Relaxed structures: MgCdC2O6

Shear strain was applied to MgCdC2O6 between [1-100] and [0001]. The strain is the decrease of the right angle between them, in hundredths of a radian. Only the atoms relaxed in the strained cells.

MgCdC2O6 (R-3), relaxed in PBE (VASP):
{"group": "R-3", "cell": {"a": 4.846, "c": 15.852}, "sites": [["C", "6c", 0, 0, 0.2445], ["Cd", "3a", 0, 0, 0], ["Mg", "3b", 0, 0, 0.5], ["O", "18f", 0.0293, 0.748, 0.2449]]}

MgCdC2O6 (R-3), relaxed in WC (SIESTA):
{"group": "R-3", "cell": {"a": 4.824, "c": 15.39}, "sites": [["C", "6c", 0, 0, 0.2452], ["Cd", "3a", 0, 0, 0], ["Mg", "3b", 0, 0, 0.5], ["O", "18f", 0.0278, 0.283, 0.2457]]}

MgCdC2O6 (R-3), +1.8% shear strain between [1-100] and [0001], relaxed in PBE (VASP):
{"group": "P-1", "cell": {"a": 4.846, "b": 4.846, "c": 5.934, "alpha": 113.23, "beta": 90.0, "gamma": 120.0}, "sites": [["C", "2i", 0.2444, 0.4878, 0.7336], ["Cd", "1a", 0, 0, 0], ["Mg", "1f", 0.5, 0, 0.5], ["O", "2i", 0.0371, 0.7636, 0.2655], ["O", "2i", 0.2738, 0.77, 0.7352], ["O", "2i", 0.4965, 0.4592, 0.7348]]}

MgCdC2O6 (R-3), +1.8% shear strain between [1-100] and [0001], relaxed in WC (SIESTA):
{"group": "P-1", "cell": {"a": 4.824, "b": 4.824, "c": 5.795, "alpha": 113.73, "beta": 90.0, "gamma": 120.0}, "sites": [["C", "2i", 0.2455, 0.4896, 0.7357], ["Cd", "1a", 0, 0, 0], ["Mg", "1f", 0.5, 0, 0.5], ["O", "2i", 0.0377, 0.765, 0.2635], ["O", "2i", 0.2736, 0.7739, 0.738], ["O", "2i", 0.499, 0.5373, 0.2628]]}

MgCdC2O6 (R-3), +3.6% shear strain between [1-100] and [0001], relaxed in PBE (VASP):
{"group": "P-1", "cell": {"a": 4.846, "b": 4.846, "c": 5.89, "alpha": 112.55, "beta": 90.0, "gamma": 120.0}, "sites": [["C", "2i", 0.2441, 0.4866, 0.7335], ["Cd", "1a", 0, 0, 0], ["Mg", "1f", 0.5, 0, 0.5], ["O", "2i", 0.0379, 0.7649, 0.2659], ["O", "2i", 0.2734, 0.7689, 0.7357], ["O", "2i", 0.4958, 0.4577, 0.7347]]}

MgCdC2O6 (R-3), +3.6% shear strain between [1-100] and [0001], relaxed in WC (SIESTA):
{"group": "P-1", "cell": {"a": 4.824, "b": 4.824, "c": 5.751, "alpha": 113.05, "beta": 90.0, "gamma": 120.0}, "sites": [["C", "2i", 0.2456, 0.4886, 0.7357], ["Cd", "1a", 0, 0, 0], ["Mg", "1f", 0.5, 0, 0.5], ["O", "2i", 0.0383, 0.7662, 0.2642], ["O", "2i", 0.2736, 0.7732, 0.7388], ["O", "2i", 0.4992, 0.5385, 0.2629]]}

MgCdC2O6 (R-3), +5.4% shear strain between [1-100] and [0001], relaxed in PBE (VASP):
{"group": "P-1", "cell": {"a": 4.846, "b": 4.847, "c": 5.846, "alpha": 111.86, "beta": 90.0, "gamma": 119.99}, "sites": [["C", "2i", 0.2439, 0.4854, 0.7335], ["Cd", "1a", 0, 0, 0], ["Mg", "1f", 0.5, 0, 0.5], ["O", "2i", 0.0388, 0.7662, 0.2664], ["O", "2i", 0.2731, 0.7678, 0.7362], ["O", "2i", 0.4951, 0.456, 0.7345]]}

MgCdC2O6 (R-3), +5.4% shear strain between [1-100] and [0001], relaxed in WC (SIESTA):
{"group": "P-1", "cell": {"a": 4.824, "b": 4.825, "c": 5.708, "alpha": 112.38, "beta": 90.0, "gamma": 119.99}, "sites": [["C", "2i", 0.2457, 0.4877, 0.7356], ["Cd", "1a", 0, 0, 0], ["Mg", "1f", 0.5, 0, 0.5], ["O", "2i", 0.0389, 0.7673, 0.265], ["O", "2i", 0.2737, 0.7725, 0.7398], ["O", "2i", 0.4995, 0.5399, 0.2631]]}
